Relaxed structures: K4CdP2

A uniaxial stress strained K4CdP2 along [0001]. Positive strain is tensile. Indices refer to the conventional cell of the ordered crystal (R-3m). The atoms and the rest of the lattice relaxed, so that the only stress is the imposed one.

K4CdP2 (R-3m), relaxed in LDA (VASP):
{"group": "R-3m", "cell": {"a": 5.512, "c": 26.48}, "sites": [["Cd", "3b", 0, 0, 0.5], ["K", "6c", 0, 0, 0.1074], ["K", "6c", 0, 0, 0.2921], ["P", "6c", 0, 0, 0.4105]]}

K4CdP2 (R-3m), relaxed in revPBE+D3(BJ) (GPAW):
{"group": "R-3m", "cell": {"a": 5.614, "c": 26.843}, "sites": [["Cd", "3b", 0, 0, 0.5], ["K", "6c", 0, 0, 0.1075], ["K", "6c", 0, 0, 0.2915], ["P", "6c", 0, 0, 0.4106]]}

K4CdP2 (R-3m), +1% uniaxial strain along [0001], relaxed in LDA (VASP):
{"group": "R-3m", "cell": {"a": 5.5, "c": 26.744}, "sites": [["Cd", "3b", 0, 0, 0.5], ["K", "6c", 0, 0, 0.108], ["K", "6c", 0, 0, 0.2927], ["P", "6c", 0, 0, 0.4112]]}

K4CdP2 (R-3m), +1% uniaxial strain along [0001], relaxed in revPBE+D3(BJ) (GPAW):
{"group": "R-3m", "cell": {"a": 5.603, "c": 27.112}, "sites": [["Cd", "3b", 0, 0, 0.5], ["K", "6c", 0, 0, 0.1081], ["K", "6c", 0, 0, 0.292], ["P", "6c", 0, 0, 0.4112]]}

K4CdP2 (R-3m), +2% uniaxial strain along [0001], relaxed in LDA (VASP):
{"group": "R-3m", "cell": {"a": 5.49, "c": 27.009}, "sites": [["Cd", "3b", 0, 0, 0.5], ["K", "6c", 0, 0, 0.1086], ["K", "6c", 0, 0, 0.2932], ["P", "6c", 0, 0, 0.4118]]}

K4CdP2 (R-3m), +2% uniaxial strain along [0001], relaxed in revPBE+D3(BJ) (GPAW):
{"group": "R-3m", "cell": {"a": 5.593, "c": 27.381}, "sites": [["Cd", "3b", 0, 0, 0.5], ["K", "6c", 0, 0, 0.1087], ["K", "6c", 0, 0, 0.2925], ["P", "6c", 0, 0, 0.4118]]}

K4CdP2 (R-3m), +3% uniaxial strain along [0001], relaxed in LDA (VASP):
{"group": "R-3m", "cell": {"a": 5.48, "c": 27.274}, "sites": [["Cd", "3b", 0, 0, 0.5], ["K", "6c", 0, 0, 0.1091], ["K", "6c", 0, 0, 0.2935], ["P", "6c", 0, 0, 0.4124]]}

K4CdP2 (R-3m), +3% uniaxial strain along [0001], relaxed in revPBE+D3(BJ) (GPAW):
{"group": "R-3m", "cell": {"a": 5.584, "c": 27.649}, "sites": [["Cd", "3b", 0, 0, 0.5], ["K", "6c", 0, 0, 0.1092], ["K", "6c", 0, 0, 0.2928], ["P", "6c", 0, 0, 0.4125]]}

K4CdP2 (R-3m), +3% uniaxial strain along [0001], other dimensions held, relaxed in LDA (VASP):
{"group": "R-3m", "cell": {"a": 5.512, "c": 27.274}, "sites": [["Cd", "3b", 0, 0, 0.5], ["K", "6c", 0, 0, 0.1088], ["K", "6c", 0, 0, 0.2933], ["P", "6c", 0, 0, 0.4124]]}

K4CdP2 (R-3m), +3% uniaxial strain along [0001], other dimensions held, relaxed in revPBE+D3(BJ) (GPAW):
{"group": "R-3m", "cell": {"a": 5.614, "c": 27.649}, "sites": [["Cd", "3b", 0, 0, 0.5], ["K", "6c", 0, 0, 0.109], ["K", "6c", 0, 0, 0.2926], ["P", "6c", 0, 0, 0.4124]]}
